Trigonal TiNb3Ta3Al from first principles

This crystal was built from TiNb3Mo3Al (R3; itself made from Mo3Al by substitution) by replacing Mo by Ta.

The geometry is from r2SCAN (our DFT code, 500 eV cutoff) under symmetry constraints. Values from the hybrid HISS (our DFT code), PBEsol (our DFT code) and the machine-learned potential PET-OMAD-S follow a separate relaxation.

Computing times, on virtual CPUs of a shared AMD EPYC server
Method | k-points | One run
r2SCAN (our DFT code) | 8×8×8 | 2.2 min on 1 CPU
PBEsol (our DFT code) | 8×8×8 | 62 s on 1 CPU
r2SCAN+rVV10 (VASP) | 8×8×8 | not given
HISS (our DFT code) | 7×7×7 | 1.7 min on 6 CPUs
PET-OMAD-S | n/a | under 1 s on 1 CPU
One run is the wall time to compute the 8-atom cell from scratch, at fixed geometry with those k-points, plus any analysis of its bands, orbitals and charges, which differs between methods.

HISS tends to make a metal's bands too wide and its moments too large, so a GGA is often nearer to measurement. HISS is a doubly range-separated hybrid on PBE, with exact exchange only at middle range. The density of states is a broadened average over interpolated bands, and can be 20% or more from the value at the Fermi level itself.

Property | r2SCAN | HISS | PBEsol | PET-OMAD-S
Formation energy (eV/atom) | −0.107 | n/a | −0.085 | −0.071
Volume per atom (Å³) | 17.65 | 17.55 | 17.24 | 17.31
Bulk modulus (GPa) | 174 | n/a | 179 | 150
Density of states at E_F (states/eV per atom) | 1.06 | 0.87 | 1.07 | n/a
Shear modulus (GPa) | 57 | n/a | 62 | 57
Debye temperature from elasticity (K) | 298 | n/a | 310 | 297
Highest phonon at Γ (cm⁻¹) | n/a | n/a | 298 | 274

It has no band gap in r2SCAN, and the states at the Fermi level are mainly Nb d and Ta d. It has none in HISS either.

At 0 K, PBEsol finds no imaginary vibration at the zone centre.

The crystal is trigonal (R3). Its primitive cell in fractional coordinates:
a, b, c = 5.207, 5.207, 5.207 Å; α, β, γ = 90.02°, 90.02°, 90.02°
Al 0.5011 0.5011 0.5011
Ti 0.9983 0.9983 0.9983
Nb 0.0019 0.7518 0.498
Nb 0.498 0.0019 0.7518
Nb 0.7518 0.498 0.0019
Ta 0.002 0.2492 0.4977
Ta 0.4977 0.002 0.2492
Ta 0.2492 0.4977 0.002